Relaxed structures: LaIr2PdAl4

Films of LaIr2PdAl4 with (10-10) faces were cut to different thicknesses. Each has the bulk's composition, and bare surfaces. Indices refer to the conventional cell of the ordered crystal (R-3m). The in-plane lattice was held at the bulk's, and all atoms relaxed.

The (10-10) surface of LaIr2PdAl4 (R-3m), 3.7 Å film, relaxed in r2SCAN:
24
Lattice="4.2346 0 0 0 27.2662 0 0 0 15.4388" pbc="T T F"
Al 2.117 19.859 5.327
Pd 2.117 22.367 5.279
Al 2.117 24.773 5.442
Al 2.117 4.619 6.375
Al 0 1.953 6.794
Al 0 21.792 6.761
Ir 0 24.533 6.787
Ir 2.117 20.607 7.509
Ir 2.117 2.502 7.562
La 2.117 9.734 7.564
Pd 0 4.544 7.719
La 0 18.177 7.719
Al 2.117 23.239 7.662
Al 2.117 13.116 7.777
Ir 2.117 6.586 7.877
Ir 2.117 15.748 7.929
La 2.117 26.621 7.875
Al 0 7.135 8.645
Ir 0 11.822 8.652
Al 0 14.563 8.678
Al 2.117 4.469 9.064
Al 2.117 11.581 9.996
Al 2.117 16.496 10.112
Pd 2.117 13.987 10.16

The (10-10) surface of LaIr2PdAl4 (R-3m), 3.7 Å film, relaxed in PBEsol:
24
Lattice="4.2245 0 0 0 26.8661 0 0 0 15.4388" pbc="T T F"
Al 2.112 19.566 5.441
Pd 2.112 22.077 5.476
Al 2.112 24.48 5.642
Al 2.112 4.488 6.358
Al 0 1.828 6.896
Al 0 21.482 6.898
Ir 0 24.238 7.013
La 2.112 9.569 7.33
Al 2.112 12.903 7.564
Ir 2.112 20.287 7.649
Ir 2.112 2.437 7.662
Pd 0 4.478 7.719
La 0 17.911 7.719
Ir 2.112 6.518 7.777
Ir 2.112 15.535 7.79
Al 2.112 22.918 7.875
La 2.112 26.252 8.109
Ir 0 11.583 8.425
Al 0 7.127 8.542
Al 0 14.34 8.541
Al 2.112 4.467 9.081
Al 2.112 11.341 9.797
Pd 2.112 13.745 9.963
Al 2.112 16.255 9.998

The (10-10) surface of LaIr2PdAl4 (R-3m), 4.9 Å film, relaxed in r2SCAN:
32
Lattice="4.2346 0 0 0 27.2662 0 0 0 16.6583" pbc="T T F"
Al 2.117 5.926 5.816
Pd 0 4.76 6.036
Al 2.117 20.134 6.625
Pd 2.117 22.822 6.65
Al 0 7.193 6.835
Al 2.117 25.529 6.914
La 2.117 9.979 6.951
La 0 16.776 6.961
Ir 2.117 0.887 7.108
Al 2.117 3.536 7.183
Al 0 27.035 7.457
Al 0 21.888 7.622
Ir 0 24.537 7.772
Ir 0 2.532 7.968
Al 2.117 13.215 8.059
Ir 2.117 6.735 8.239
Ir 0 11.443 8.42
Al 0 4.963 8.599
Ir 2.117 15.646 8.69
Ir 2.117 20.907 8.887
Al 2.117 23.556 9.036
Al 2.117 18.408 9.201
Al 0 14.641 9.475
Ir 0 17.29 9.551
La 2.117 1.401 9.697
La 0 8.199 9.708
Al 0 19.915 9.745
Al 2.117 10.984 9.823
Pd 0 22.622 10.008
Al 0 25.31 10.033
Pd 2.117 13.417 10.623
Al 0 12.252 10.842

The (10-10) surface of LaIr2PdAl4 (R-3m), 4.9 Å film, relaxed in PBEsol:
32
Lattice="4.2245 0 0 0 26.8661 0 0 0 16.6583" pbc="T T F"
Al 2.112 5.917 5.774
Pd 0 4.728 6.023
Al 2.112 19.78 6.681
Pd 2.112 22.465 6.663
Al 0 7.166 6.814
Al 2.112 25.139 6.826
La 2.112 9.8 6.949
Ir 2.112 0.885 7.033
La 0 16.49 7.045
Al 2.112 3.502 7.078
Al 0 26.649 7.456
Al 0 21.519 7.618
Ir 0 24.156 7.724
Ir 0 2.509 7.914
Al 2.112 12.975 8.086
Ir 2.112 6.726 8.22
Ir 0 11.185 8.438
Al 0 4.935 8.572
Ir 2.112 15.402 8.744
Ir 2.112 20.621 8.934
Al 2.112 23.258 9.04
Al 2.112 18.128 9.203
La 2.112 1.421 9.613
Al 0 14.409 9.58
Ir 0 17.026 9.625
La 0 8.111 9.709
Al 2.112 10.745 9.845
Al 0 19.638 9.833
Pd 0 22.312 9.995
Al 0 24.997 9.977
Pd 2.112 13.182 10.635
Al 0 11.994 10.884

The (10-10) surface of LaIr2PdAl4 (R-3m), 6.1 Å film, relaxed in r2SCAN:
40
Lattice="4.2346 0 0 0 27.2662 0 0 0 17.8777" pbc="T T F"
Al 2.117 22.431 5.278
La 0 17.492 6.203
La 2.117 9.702 6.326
Ir 0 22.128 6.421
Al 2.117 12.914 6.515
Ir 2.117 15.463 6.596
Pd 2.117 20.057 6.674
Al 0 7.002 6.837
Al 2.117 4.103 7.248
Al 0 24.355 7.463
Ir 0 11.96 7.591
Al 0 14.55 7.689
Ir 2.117 6.529 7.921
Al 2.117 22.326 7.921
Al 0 20.402 8.217
Pd 0 4.561 8.374
Al 2.117 18.673 8.634
Ir 2.117 24.728 8.721
La 2.117 0 8.939
Al 2.117 11.146 8.947
Pd 2.117 13.633 8.939
Al 2.117 16.12 8.931
Ir 2.117 2.538 9.157
Al 2.117 8.593 9.244
Pd 0 22.705 9.504
Al 0 6.864 9.661
Al 2.117 4.94 9.957
Ir 2.117 20.738 9.957
Al 0 12.716 10.189
Ir 0 15.306 10.287
Al 0 2.911 10.415
Al 2.117 23.163 10.63
Al 0 20.264 11.041
Pd 2.117 7.209 11.204
Ir 2.117 11.804 11.282
Al 2.117 14.353 11.363
Ir 0 5.139 11.457
La 2.117 17.565 11.552
La 0 9.775 11.675
Al 2.117 4.835 12.6

The (10-10) surface of LaIr2PdAl4 (R-3m), 6.1 Å film, relaxed in PBEsol:
40
Lattice="4.2245 0 0 0 26.8661 0 0 0 17.8777" pbc="T T F"
Al 2.112 22.194 5.285
La 0 17.214 6.208
La 2.112 9.463 6.442
Ir 0 21.784 6.414
Al 2.112 12.657 6.508
Ir 2.112 15.205 6.558
Pd 2.112 19.767 6.555
Al 0 6.735 6.76
Al 2.112 4.054 7.218
Al 0 24.007 7.456
Ir 0 11.726 7.641
Al 0 14.305 7.661
Ir 2.112 6.489 7.858
Al 2.112 21.94 7.929
Al 0 20.055 8.206
Pd 0 4.515 8.396
Al 2.112 18.415 8.528
Ir 2.112 24.339 8.729
La 2.112 0 8.939
Pd 2.112 13.433 8.939
Al 2.112 15.896 8.878
Al 2.112 10.97 9
Ir 2.112 2.527 9.148
Al 2.112 8.451 9.35
Pd 0 22.352 9.482
Al 0 6.811 9.671
Al 2.112 4.926 9.948
Ir 2.112 20.377 10.019
Al 0 12.561 10.217
Ir 0 15.14 10.236
Al 0 2.859 10.422
Al 2.112 22.812 10.66
Al 0 20.131 11.118
Pd 2.112 7.099 11.323
Ir 2.112 11.661 11.319
Al 2.112 14.209 11.369
La 2.112 17.403 11.436
Ir 0 5.082 11.464
La 0 9.652 11.67
Al 2.112 4.672 12.593
